Relaxed structures: Pt3TeSSe4

In Pt3TeSSe4, one Se atom in 12 (site 1 of 4) was replaced by Br, I or Bi. All runs used one cell of 27 atoms, in which the atoms and the lattice relaxed.

Br substituting for Se (site 1 of 4) in Pt3TeSSe4 (Cm), 1 in 12, relaxed in r2SCAN+D3(BJ) (VASP):
27
Lattice="-6.1691 -5.6356 -0.202 -6.1691 5.6356 -0.202 1.5951 0 -8.3426" pbc="T T T"
Te -2.759 -3.771 -8.377
Te -2.737 0 -8.391
Te -2.759 3.771 -8.377
Se -10.741 0 -6.289
Se -4.551 -1.868 -6.12
Se -4.551 1.868 -6.12
Pt -9.098 -1.878 -5.922
Pt -9.098 1.878 -5.922
Pt -2.923 0 -5.766
Se -7.479 0 -5.491
Se -1.321 -1.869 -5.262
Se -1.321 1.869 -5.262
Se -9.382 -1.861 -3.401
Se -9.382 1.861 -3.401
Br -3.453 0 -3.07
Pt -7.749 0 -2.995
Pt -1.599 -1.916 -2.76
Pt -1.599 1.916 -2.76
S -6.271 -1.899 -2.658
S -6.271 1.899 -2.658
S -0.121 0 -2.436
Se -7.906 -3.748 -0.435
Se -7.894 0 -0.449
Se -7.906 3.748 -0.435
Pt -6.174 -1.876 -0.279
Pt -6.174 1.876 -0.279
Pt -0.037 0 -0.045

Br substituting for Se (site 1 of 4) in Pt3TeSSe4 (Cm), 1 in 12, relaxed in rev-vdW-DF2 (VASP):
27
Lattice="-6.0983 -5.6938 -0.3068 -6.0983 5.6938 -0.3068 1.4345 0 -8.3246" pbc="T T T"
Te -2.847 -3.809 -8.447
Te -2.836 0 -8.445
Te -2.847 3.809 -8.447
Se -10.767 0 -6.452
Se -4.65 -1.891 -6.173
Se -4.65 1.891 -6.173
Pt -9.105 -1.896 -6.081
Pt -9.105 1.896 -6.081
Pt -3.005 0 -5.817
Se -7.466 0 -5.67
Se -1.376 -1.893 -5.34
Se -1.376 1.893 -5.34
Se -9.331 -1.882 -3.531
Se -9.331 1.882 -3.531
Pt -7.698 -3.757 -3.106
Pt -7.687 0 -3.131
Br -3.447 0 -3.133
Pt -7.698 3.757 -3.106
S -6.199 -1.915 -2.777
S -6.199 1.915 -2.777
S -0.112 0 -2.456
Se -7.845 -3.789 -0.557
Se -7.844 0 -0.562
Se -7.845 3.789 -0.557
Pt -6.117 -1.896 -0.377
Pt -6.117 1.896 -0.377
Pt -0.042 0 -0.044

I substituting for Se (site 1 of 4) in Pt3TeSSe4 (Cm), 1 in 12, relaxed in r2SCAN+D3(BJ) (VASP):
27
Lattice="-6.2117 -5.6459 -0.131 -6.2117 5.6459 -0.131 1.7132 0 -8.4629" pbc="T T T"
Te -2.674 -3.779 -8.418
Te -2.629 0 -8.442
Te -2.674 3.779 -8.418
Se -10.715 0 -6.269
Se -4.49 -1.879 -6.185
Se -4.49 1.879 -6.185
Pt -9.081 -1.88 -5.885
Pt -9.081 1.88 -5.885
Pt -2.873 0 -5.793
Se -7.461 0 -5.439
Se -1.281 -1.867 -5.263
Se -1.281 1.867 -5.263
Se -9.4 -1.844 -3.361
Se -9.4 1.844 -3.361
I -3.568 0 -3.072
Pt -7.755 0 -2.948
Pt -1.606 -1.916 -2.762
Pt -1.606 1.916 -2.762
S -6.282 -1.908 -2.603
S -6.282 1.908 -2.603
S -0.131 0 -2.437
Se -7.931 -3.743 -0.359
Se -7.905 0 -0.404
Se -7.931 3.743 -0.359
Pt -6.193 -1.878 -0.219
Pt -6.193 1.878 -0.219
Pt -0.031 0 -0.046

I substituting for Se (site 1 of 4) in Pt3TeSSe4 (Cm), 1 in 12, relaxed in rev-vdW-DF2 (VASP):
27
Lattice="-6.1241 -5.7061 -0.2495 -6.1241 5.7061 -0.2495 1.5268 0 -8.4276" pbc="T T T"
Te -2.77 -3.818 -8.494
Te -2.746 0 -8.486
Te -2.77 3.818 -8.494
Se -10.72 0 -6.446
Se -4.587 -1.904 -6.233
Se -4.587 1.904 -6.233
Pt -9.068 -1.899 -6.06
Pt -9.068 1.899 -6.06
Pt -2.95 0 -5.847
Se -7.433 0 -5.626
Se -1.333 -1.893 -5.34
Se -1.333 1.893 -5.34
Se -9.338 -1.868 -3.505
Se -9.338 1.868 -3.505
Pt -7.688 0 -3.093
I -3.561 0 -3.136
Pt -1.611 -1.938 -2.8
Pt -1.611 1.938 -2.8
S -6.204 -1.921 -2.728
S -6.204 1.921 -2.728
S -0.13 0 -2.457
Se -7.859 -3.791 -0.493
Se -7.851 0 -0.521
Se -7.859 3.791 -0.493
Pt -6.125 -1.9 -0.327
Pt -6.125 1.9 -0.327
Pt -0.036 0 -0.047

Bi substituting for Se (site 1 of 4) in Pt3TeSSe4 (Cm), 1 in 12, relaxed in r2SCAN+D3(BJ) (VASP):
27
Lattice="-6.0898 -5.6957 -0.2504 -6.0898 5.6957 -0.2504 1.5153 0 -8.3625" pbc="T T T"
Te -2.774 -3.815 -8.417
Te -2.717 0 -8.421
Te -2.774 3.815 -8.417
Se -10.661 0 -6.419
Se -4.614 -1.932 -6.181
Se -4.614 1.932 -6.181
Pt -9.048 -1.892 -6.006
Pt -9.048 1.892 -6.006
Pt -3.055 0 -5.759
Se -7.423 0 -5.588
Se -1.431 -1.852 -5.259
Se -1.431 1.852 -5.259
Se -9.258 -1.847 -3.463
Se -9.258 1.847 -3.463
Pt -7.598 0 -3.081
Bi -3.557 0 -3.079
Pt -1.612 -1.928 -2.784
Pt -1.612 1.928 -2.784
S -6.011 -1.79 -2.726
S -6.011 1.79 -2.726
S -0.214 0 -2.476
Se -7.767 -3.759 -0.541
Se -7.747 0 -0.549
Se -7.767 3.759 -0.541
Pt -6.055 -1.88 -0.332
Pt -6.055 1.88 -0.332
Pt -0.035 0 -0.071

Bi substituting for Se (site 1 of 4) in Pt3TeSSe4 (Cm), 1 in 12, relaxed in rev-vdW-DF2 (VASP):
27
Lattice="-6.0414 -5.7476 -0.3307 -6.0414 5.7476 -0.3307 1.3934 0 -8.3703" pbc="T T T"
Te -2.844 -3.849 -8.496
Te -2.801 0 -8.485
Te -2.844 3.849 -8.496
Se -10.689 0 -6.563
Se -4.685 -1.943 -6.233
Se -4.685 1.943 -6.233
Pt -9.057 -1.909 -6.145
Pt -9.057 1.909 -6.145
Pt -3.092 0 -5.824
Se -7.416 0 -5.735
Se -1.455 -1.88 -5.333
Se -1.455 1.88 -5.333
Se -9.231 -1.872 -3.576
Se -9.231 1.872 -3.576
Pt -7.57 0 -3.185
Bi -3.558 0 -3.141
Pt -1.606 -1.948 -2.827
S -5.984 -1.809 -2.807
S -5.984 1.809 -2.807
Pt -1.606 1.948 -2.827
S -0.2 0 -2.499
Se -7.736 -3.798 -0.642
Se -7.738 0 -0.621
Se -7.736 3.798 -0.642
Pt -6.027 -1.898 -0.399
Pt -6.027 1.898 -0.399
Pt -0.042 0 -0.074
